Relaxed structures: HfTi8

Biaxial strain was applied to HfTi8 in the (001) plane. Positive strain is tensile. Indices refer to the conventional cell of the ordered crystal (Amm2). On the hexagonal axes of the simpler crystal in which Ti and Hf aren't told apart, (001) is of the type {10-10}. The atoms and the rest of the lattice relaxed, so that the only stress is the imposed one.

HfTi8 (Amm2), -1% biaxial strain in the (001) plane, relaxed in PBEsol (VASP):
{"group": "Amm2", "cell": {"a": 2.799, "b": 4.507, "c": 23.866}, "sites": [["Hf", "2b", 0.5, 0, 0.222], ["Ti", "2a", 0, 0, 0.3362], ["Ti", "2a", 0, 0, 0.663], ["Ti", "2a", 0, 0, 0.9993], ["Ti", "2b", 0.5, 0, 0.1081], ["Ti", "2b", 0.5, 0, 0.4452], ["Ti", "2b", 0.5, 0, 0.5545], ["Ti", "2b", 0.5, 0, 0.7813], ["Ti", "2b", 0.5, 0, 0.8906]]}

HfTi8 (Amm2), +1% biaxial strain in the (001) plane, relaxed in PBEsol (VASP):
{"group": "Amm2", "cell": {"a": 2.855, "b": 4.598, "c": 23.524}, "sites": [["Hf", "2b", 0.5, 0, 0.2221], ["Ti", "2a", 0, 0, 0.3365], ["Ti", "2a", 0, 0, 0.6635], ["Ti", "2a", 0, 0, 0.9993], ["Ti", "2b", 0.5, 0, 0.1081], ["Ti", "2b", 0.5, 0, 0.4453], ["Ti", "2b", 0.5, 0, 0.5544], ["Ti", "2b", 0.5, 0, 0.7808], ["Ti", "2b", 0.5, 0, 0.8901]]}

HfTi8 (Amm2), +2% biaxial strain in the (001) plane, relaxed in PBEsol (VASP):
{"group": "Amm2", "cell": {"a": 2.883, "b": 4.644, "c": 23.367}, "sites": [["Hf", "2b", 0.5, 0, 0.2221], ["Ti", "2a", 0, 0, 0.3366], ["Ti", "2a", 0, 0, 0.6637], ["Ti", "2a", 0, 0, 0.9992], ["Ti", "2b", 0.5, 0, 0.1081], ["Ti", "2b", 0.5, 0, 0.4453], ["Ti", "2b", 0.5, 0, 0.5544], ["Ti", "2b", 0.5, 0, 0.7806], ["Ti", "2b", 0.5, 0, 0.8899]]}

HfTi8 (Amm2), +2% biaxial strain in the (001) plane, other dimensions held, relaxed in PBEsol (VASP):
{"group": "Amm2", "cell": {"a": 2.883, "b": 4.644, "c": 23.69}, "sites": [["Hf", "2b", 0.5, 0, 0.2221], ["Ti", "2a", 0, 0, 0.3364], ["Ti", "2a", 0, 0, 0.6635], ["Ti", "2a", 0, 0, 0.9993], ["Ti", "2b", 0.5, 0, 0.1081], ["Ti", "2b", 0.5, 0, 0.4452], ["Ti", "2b", 0.5, 0, 0.5544], ["Ti", "2b", 0.5, 0, 0.7808], ["Ti", "2b", 0.5, 0, 0.8901]]}
